Relaxed structures: SiC

The amount of P in a sheet of SiC was varied, by putting it in place of one Si atom in cells of 72, 48 and 32 atoms. In each cell the atoms and the in-plane lattice relaxed.

A sheet of SiC, relaxed in HSE06 (our DFT code):
2
Lattice="3.0745 0 0 -1.5372 2.6626 0 0 0 13.053" pbc="T T F"
Si 2.306 0.444 6.526
C -0.769 2.219 6.526

A sheet of SiC, relaxed in PBEsol (our DFT code):
2
Lattice="3.0853 0 0 -1.5427 2.672 0 0 0 13.053" pbc="T T F"
Si 2.314 0.445 6.526
C -0.771 2.227 6.526

A sheet of SiC, relaxed in r2SCAN (our DFT code):
2
Lattice="3.0787 0 0 -1.5393 2.6662 0 0 0 13.053" pbc="T T F"
Si 2.309 0.444 6.526
C -0.77 2.222 6.526

A sheet of SiC, relaxed in SCAN (VASP):
2
Lattice="3.0727 0 0 -1.5364 2.6611 0 0 0 13.053" pbc="T T F"
Si 2.305 0.444 6.526
C -0.768 2.218 6.526

P substituting for Si in a sheet of SiC, 2.78% P, spin-polarized, relaxed in HSE06 (our DFT code):
72
Lattice="18.4301 0 0 -9.215 15.961 0 0 0 13.053" pbc="T T F"
P 2.304 0.443 6.526
Si 5.363 0.445 6.526
Si 8.439 0.442 6.526
Si 11.519 0.443 6.526
Si 14.599 0.442 6.526
Si 17.674 0.445 6.526
C -0.766 2.216 6.526
C 2.304 2.174 6.526
C 5.374 2.216 6.526
C 8.445 2.216 6.526
C 11.519 2.216 6.526
C 14.593 2.216 6.526
Si 0.773 3.092 6.526
Si 3.835 3.092 6.526
Si 6.909 3.102 6.526
Si 9.982 3.102 6.526
Si 13.056 3.102 6.526
Si 16.129 3.102 6.526
C -2.302 4.876 6.526
C 0.776 4.866 6.526
C 3.831 4.866 6.526
C 6.909 4.876 6.526
C 9.982 4.876 6.526
C 13.056 4.876 6.526
Si -0.763 5.757 6.526
Si 2.304 5.764 6.526
Si 5.37 5.757 6.526
Si 8.446 5.763 6.526
Si 11.519 5.764 6.526
Si 14.592 5.763 6.526
C -3.839 7.538 6.526
C -0.766 7.533 6.526
C 2.304 7.537 6.526
C 5.374 7.533 6.526
C 8.446 7.538 6.526
C 11.519 7.538 6.526
Si -2.303 8.424 6.526
Si 0.768 8.423 6.526
Si 3.84 8.423 6.526
Si 6.911 8.424 6.526
Si 9.983 8.426 6.526
Si 13.055 8.426 6.526
C -5.376 10.2 6.526
C -2.306 10.201 6.526
C 0.768 10.197 6.526
C 3.84 10.197 6.526
C 6.914 10.201 6.526
C 9.983 10.2 6.526
Si -3.843 11.092 6.526
Si -0.768 11.084 6.526
Si 2.304 11.084 6.526
Si 5.376 11.084 6.526
Si 8.45 11.092 6.526
Si 11.519 11.087 6.526
C -6.911 12.859 6.526
C -3.845 12.87 6.526
C -0.768 12.858 6.526
C 2.304 12.858 6.526
C 5.376 12.858 6.526
C 8.452 12.87 6.526
Si -2.303 13.744 6.526
Si 0.768 13.745 6.526
Si 3.84 13.745 6.526
Si 6.911 13.744 6.526
Si -5.383 13.754 6.526
Si 9.99 13.754 6.526
C -8.41 15.539 6.526
C -5.412 15.539 6.526
C -2.317 15.516 6.526
C 0.764 15.518 6.526
C 3.844 15.518 6.526
C 6.925 15.516 6.526

P substituting for Si in a sheet of SiC, 2.78% P, spin-polarized, relaxed in PBEsol (our DFT code):
72
Lattice="18.494 0 0 -9.247 16.0163 0 0 0 13.053" pbc="T T F"
P 2.312 0.445 6.526
Si 5.382 0.447 6.526
Si 8.467 0.444 6.526
Si 11.559 0.445 6.526
Si 14.65 0.444 6.526
Si 17.736 0.447 6.526
C -0.769 2.224 6.526
C 2.312 2.175 6.526
C 5.393 2.224 6.526
C 8.474 2.223 6.526
C 11.559 2.223 6.526
C 14.643 2.223 6.526
Si 0.775 3.102 6.526
Si 3.848 3.102 6.526
Si 6.933 3.113 6.526
Si 10.016 3.114 6.526
Si 13.101 3.114 6.526
Si 16.184 3.113 6.526
C -2.31 4.893 6.526
C 0.78 4.881 6.526
C 3.844 4.881 6.526
C 6.933 4.893 6.526
C 10.017 4.893 6.526
C 13.101 4.893 6.526
Si -0.765 5.776 6.526
Si 2.312 5.785 6.526
Si 5.389 5.776 6.526
Si 8.475 5.783 6.526
Si 11.559 5.784 6.526
Si 14.642 5.783 6.526
C -3.852 7.564 6.526
C -0.769 7.559 6.526
C 2.312 7.563 6.526
C 5.392 7.559 6.526
C 8.476 7.564 6.526
C 11.559 7.564 6.526
Si -2.311 8.453 6.526
Si 0.77 8.453 6.526
Si 3.853 8.453 6.526
Si 6.935 8.453 6.526
Si 10.018 8.455 6.526
Si 13.1 8.455 6.526
C -5.394 10.235 6.526
C -2.315 10.237 6.526
C 0.77 10.233 6.526
C 3.853 10.233 6.526
C 6.938 10.237 6.526
C 10.018 10.235 6.526
Si -3.857 11.131 6.526
Si -0.771 11.122 6.526
Si 2.312 11.122 6.526
Si 5.394 11.122 6.526
Si 8.48 11.131 6.526
Si 11.559 11.125 6.526
C -6.935 12.904 6.526
C -3.859 12.916 6.526
C -0.771 12.902 6.526
C 2.312 12.902 6.526
C 5.395 12.902 6.526
C 8.483 12.916 6.526
Si -5.402 13.802 6.526
Si -2.311 13.791 6.526
Si 0.771 13.792 6.526
Si 3.853 13.792 6.526
Si 6.934 13.791 6.526
Si 10.026 13.802 6.526
C -8.434 15.596 6.526
C -5.437 15.596 6.526
C -2.327 15.569 6.526
C 0.766 15.572 6.526
C 3.858 15.572 6.526
C 6.951 15.569 6.526

P substituting for Si in a sheet of SiC, 2.78% P, spin-polarized, relaxed in r2SCAN (our DFT code):
72
Lattice="18.4553 0 0 -9.2276 15.9827 0 0 0 13.053" pbc="T T F"
P 2.307 0.444 6.526
Si 5.371 0.446 6.526
Si 8.45 0.443 6.526
Si 11.535 0.444 6.526
Si 14.619 0.443 6.526
Si 17.698 0.446 6.526
C -0.768 2.219 6.526
C 2.307 2.177 6.526
C 5.382 2.219 6.526
C 8.457 2.219 6.526
C 11.535 2.219 6.526
C 14.612 2.219 6.526
Si 0.773 3.097 6.526
Si 3.841 3.097 6.526
Si 6.919 3.107 6.526
Si 9.995 3.107 6.526
Si 13.074 3.107 6.526
Si 16.15 3.107 6.526
C -2.305 4.882 6.526
C 0.778 4.873 6.526
C 3.836 4.873 6.526
C 6.919 4.882 6.526
C 9.996 4.883 6.526
C 13.073 4.883 6.526
Si -0.764 5.765 6.526
Si 2.307 5.772 6.526
Si 5.378 5.765 6.526
Si 8.457 5.771 6.526
Si 11.535 5.772 6.526
Si 14.612 5.771 6.526
C -3.844 7.548 6.526
C -0.767 7.543 6.526
C 2.307 7.547 6.526
C 5.381 7.543 6.526
C 8.458 7.548 6.526
C 11.535 7.548 6.526
Si -2.307 8.436 6.526
Si 0.769 8.435 6.526
Si 3.845 8.435 6.526
Si 6.92 8.435 6.526
Si 9.997 8.437 6.526
Si 13.072 8.437 6.526
C -5.383 10.214 6.526
C -2.31 10.215 6.526
C 0.769 10.211 6.526
C 3.845 10.211 6.526
C 6.923 10.215 6.526
C 9.997 10.214 6.526
Si -3.848 11.107 6.526
Si -0.769 11.099 6.526
Si 2.307 11.099 6.526
Si 5.383 11.099 6.526
Si 8.462 11.107 6.526
Si 11.535 11.101 6.526
C -6.921 12.876 6.526
C -3.85 12.888 6.526
C -0.769 12.875 6.526
C 2.307 12.875 6.526
C 5.383 12.875 6.526
C 8.464 12.888 6.526
Si -5.39 13.772 6.526
Si -2.306 13.763 6.526
Si 0.769 13.763 6.526
Si 3.845 13.763 6.526
Si 6.92 13.763 6.526
Si 10.004 13.772 6.526
C -2.321 15.537 6.526
C 0.765 15.539 6.526
C 3.849 15.539 6.526
C 6.934 15.537 6.526
C -8.421 15.56 6.526
C -5.42 15.56 6.526

P substituting for Si in a sheet of SiC, 4.17% P, spin-polarized, relaxed in HSE06 (our DFT code):
48
Lattice="-13.8171 -2.6591 0 4.6056 -13.2955 0 0 0 13.053" pbc="T T F"
C -6.908 -13.781 6.526
C -9.977 -13.74 6.526
C -3.837 -13.738 6.526
C -0.763 -13.74 6.526
Si -8.438 -12.863 6.526
Si -5.377 -12.861 6.526
Si -2.301 -12.854 6.526
Si 0.776 -12.854 6.526
Si 3.85 -12.852 6.526
C -8.435 -11.089 6.526
C -5.383 -11.087 6.526
C -2.303 -11.081 6.526
C 0.77 -11.081 6.526
Si -9.973 -10.199 6.526
Si -6.91 -10.188 6.526
Si -3.842 -10.2 6.526
Si -0.767 -10.195 6.526
Si 2.305 -10.195 6.526
C -9.976 -8.424 6.526
C -6.912 -8.414 6.526
C -3.84 -8.424 6.526
C -0.767 -8.421 6.526
C 2.305 -8.421 6.526
Si -11.512 -7.535 6.526
Si -8.448 -7.525 6.526
Si -5.373 -7.534 6.526
Si -2.302 -7.534 6.526
Si 0.769 -7.534 6.526
C -11.515 -5.762 6.526
C -5.374 -5.761 6.526
C -2.301 -5.758 6.526
C 0.768 -5.76 6.526
C -8.45 -5.748 6.526
Si -13.044 -4.867 6.526
Si -9.988 -4.865 6.526
Si -6.909 -4.875 6.526
Si -3.838 -4.875 6.526
Si -0.764 -4.868 6.526
C -13.013 -3.082 6.526
C -10.016 -3.081 6.526
C -6.923 -3.104 6.526
C -3.845 -3.102 6.526
C -0.766 -3.091 6.526
P -11.515 -2.216 6.526
Si -8.457 -2.214 6.526
Si -5.383 -2.217 6.526
Si -2.308 -2.217 6.526
C -2.29 -0.446 6.526

P substituting for Si in a sheet of SiC, 4.17% P, spin-polarized, relaxed in PBEsol (our DFT code):
48
Lattice="-13.8649 -2.6685 0 4.6214 -13.3416 0 0 0 13.053" pbc="T T F"
C -10.011 -13.788 6.526
C -6.931 -13.835 6.526
C -3.85 -13.785 6.526
C -0.764 -13.787 6.526
Si -8.468 -12.908 6.526
Si -5.396 -12.906 6.526
Si -2.308 -12.898 6.526
Si 0.779 -12.899 6.526
Si 3.864 -12.896 6.526
C -8.463 -11.13 6.526
C -5.402 -11.127 6.526
C -2.311 -11.119 6.526
C 0.772 -11.12 6.526
Si -10.007 -10.236 6.526
Si -6.934 -10.222 6.526
Si -3.856 -10.235 6.526
Si -0.769 -10.23 6.526
Si 2.313 -10.23 6.526
C -10.01 -8.455 6.526
C -3.853 -8.454 6.526
C -0.77 -8.45 6.526
C 2.313 -8.451 6.526
C -6.937 -8.442 6.526
Si -11.552 -7.563 6.526
Si -8.478 -7.551 6.526
Si -5.392 -7.56 6.526
Si -2.31 -7.561 6.526
Si 0.772 -7.56 6.526
C -11.554 -5.784 6.526
C -8.48 -5.766 6.526
C -5.393 -5.781 6.526
C -2.308 -5.778 6.526
C 0.771 -5.781 6.526
Si -13.088 -4.884 6.526
Si -10.023 -4.882 6.526
Si -6.932 -4.892 6.526
Si -3.852 -4.892 6.526
Si -0.767 -4.885 6.526
C -13.052 -3.09 6.526
C -10.057 -3.088 6.526
C -6.949 -3.114 6.526
C -3.86 -3.113 6.526
C -0.768 -3.1 6.526
P -11.555 -2.223 6.526
Si -8.487 -2.22 6.526
Si -5.403 -2.225 6.526
Si -2.317 -2.225 6.526
C -2.296 -0.448 6.526

P substituting for Si in a sheet of SiC, 4.17% P, spin-polarized, relaxed in r2SCAN (our DFT code):
48
Lattice="-13.8361 -2.6629 0 4.6119 -13.3139 0 0 0 13.053" pbc="T T F"
C -6.917 -13.8 6.526
C -3.842 -13.757 6.526
C -0.764 -13.759 6.526
Si -8.451 -12.881 6.526
Si -5.384 -12.879 6.526
Si -2.304 -12.871 6.526
Si 0.777 -12.872 6.526
Si 3.855 -12.869 6.526
C -8.446 -11.105 6.526
C -5.39 -11.103 6.526
C -2.307 -11.096 6.526
C 0.77 -11.097 6.526
C 3.845 -11.096 6.526
Si -9.987 -10.214 6.526
Si -6.92 -10.202 6.526
Si -3.847 -10.214 6.526
Si -0.768 -10.209 6.526
Si 2.308 -10.209 6.526
C -9.989 -8.436 6.526
C -6.922 -8.426 6.526
C -3.845 -8.436 6.526
C -0.768 -8.432 6.526
C 2.308 -8.433 6.526
Si -11.528 -7.546 6.526
Si -8.46 -7.536 6.526
Si -5.381 -7.544 6.526
Si -2.306 -7.545 6.526
Si 0.77 -7.545 6.526
C -11.53 -5.771 6.526
C -8.462 -5.756 6.526
C -5.381 -5.769 6.526
C -2.304 -5.766 6.526
C 0.769 -5.769 6.526
Si -13.061 -4.875 6.526
Si -10.002 -4.873 6.526
Si -6.918 -4.882 6.526
Si -3.844 -4.882 6.526
Si -0.765 -4.875 6.526
C -13.03 -3.087 6.526
C -10.031 -3.085 6.526
C -6.933 -3.108 6.526
C -3.851 -3.107 6.526
C -0.767 -3.095 6.526
P -11.531 -2.219 6.526
Si -8.468 -2.216 6.526
Si -5.39 -2.22 6.526
Si -2.311 -2.22 6.526
C -2.293 -0.447 6.526

P substituting for Si in a sheet of SiC, 6.25% P, spin-polarized, relaxed in HSE06 (our DFT code):
32
Lattice="12.2739 0 0 -6.1369 10.6295 0 0 0 13.053" pbc="T T F"
P 2.301 0.443 6.526
Si 5.361 0.444 6.526
Si 8.438 0.442 6.526
Si 11.515 0.444 6.526
C -0.767 2.214 6.526
C 2.301 2.174 6.526
C 5.369 2.214 6.526
C 8.438 2.213 6.526
Si 0.77 3.092 6.526
Si 3.832 3.092 6.526
Si 6.903 3.1 6.526
Si 9.973 3.1 6.526
C -2.3 4.873 6.526
C 0.773 4.866 6.526
C 3.83 4.866 6.526
C 6.903 4.872 6.526
Si -0.766 5.758 6.526
Si 2.301 5.759 6.526
Si 5.369 5.758 6.526
Si 8.438 5.758 6.526
C -3.836 7.53 6.526
C -0.769 7.537 6.526
C 2.301 7.529 6.526
C 5.372 7.537 6.526
Si -2.307 8.422 6.526
Si 0.768 8.414 6.526
Si 3.835 8.414 6.526
Si 6.909 8.422 6.526
C -5.335 10.207 6.526
C -2.336 10.207 6.526
C 0.76 10.185 6.526
C 3.843 10.185 6.526

P substituting for Si in a sheet of SiC, 6.25% P, spin-polarized, relaxed in PBEsol (our DFT code):
32
Lattice="12.316 0 0 -6.158 10.666 0 0 0 13.053" pbc="T T F"
P 2.309 0.444 6.526
Si 5.379 0.446 6.526
Si 8.467 0.443 6.526
Si 11.555 0.446 6.526
C -0.77 2.222 6.526
C 2.309 2.176 6.526
C 5.388 2.222 6.526
C 8.467 2.22 6.526
Si 0.773 3.102 6.526
Si 3.846 3.102 6.526
Si 6.928 3.111 6.526
Si 10.007 3.111 6.526
C -2.308 4.889 6.526
C 0.776 4.882 6.526
C 3.843 4.882 6.526
C 6.926 4.889 6.526
Si -0.769 5.778 6.526
Si 2.309 5.779 6.526
Si 5.387 5.778 6.526
Si 8.467 5.777 6.526
C -3.849 7.555 6.526
C -0.772 7.564 6.526
C 2.309 7.555 6.526
C 5.391 7.564 6.526
Si 0.771 8.443 6.526
Si 3.847 8.443 6.526
Si -2.315 8.451 6.526
Si 6.934 8.451 6.526
C -5.348 10.245 6.526
C -2.349 10.245 6.526
C 0.761 10.22 6.526
C 3.857 10.22 6.526

P substituting for Si in a sheet of SiC, 6.25% P, spin-polarized, relaxed in r2SCAN (our DFT code):
32
Lattice="12.291 0 0 -6.1455 10.6443 0 0 0 13.053" pbc="T T F"
P 2.305 0.444 6.526
Si 5.369 0.446 6.526
Si 8.45 0.443 6.526
Si 11.531 0.446 6.526
C -0.768 2.218 6.526
C 2.305 2.177 6.526
C 5.377 2.218 6.526
C 8.45 2.216 6.526
Si 0.77 3.097 6.526
Si 3.839 3.097 6.526
Si 6.914 3.104 6.526
Si 9.987 3.104 6.526
C -2.303 4.879 6.526
C 0.774 4.873 6.526
C 3.835 4.873 6.526
C 6.912 4.879 6.526
Si -0.767 5.766 6.526
Si 2.305 5.767 6.526
Si 5.377 5.766 6.526
Si 8.45 5.766 6.526
C -3.841 7.54 6.526
C -0.77 7.547 6.526
C 2.305 7.54 6.526
C 5.379 7.547 6.526
Si -2.31 8.433 6.526
Si 0.769 8.426 6.526
Si 3.84 8.426 6.526
Si 6.919 8.433 6.526
C -5.342 10.221 6.526
C -2.34 10.221 6.526
C 0.761 10.199 6.526
C 3.849 10.199 6.526

P substituting for Si in a sheet of SiC, 6.25% P, spin-polarized, relaxed in SCAN (VASP):
32
Lattice="12.267 0 0 -6.1335 10.6236 0 0 0 13.053" pbc="T T F"
P 2.3 0.443 6.526
Si 5.359 0.444 6.526
Si 8.434 0.442 6.526
Si 11.509 0.444 6.526
C -0.767 2.213 6.526
C 2.3 2.172 6.526
C 5.367 2.213 6.526
C 8.434 2.212 6.526
Si 0.769 3.091 6.526
Si 3.831 3.091 6.526
Si 6.9 3.098 6.526
Si 9.967 3.098 6.526
C -2.299 4.87 6.526
C 0.772 4.864 6.526
C 3.828 4.864 6.526
C 6.899 4.87 6.526
Si -0.766 5.755 6.526
Si 2.3 5.756 6.526
Si 5.366 5.755 6.526
Si 8.434 5.755 6.526
C -3.833 7.525 6.526
C -0.769 7.533 6.526
C 2.3 7.525 6.526
C 5.369 7.533 6.526
Si -2.306 8.416 6.526
Si 0.768 8.41 6.526
Si 3.832 8.41 6.526
Si 6.906 8.416 6.526
C -5.331 10.202 6.526
C -2.336 10.202 6.526
C 0.759 10.179 6.526
C 3.841 10.179 6.526
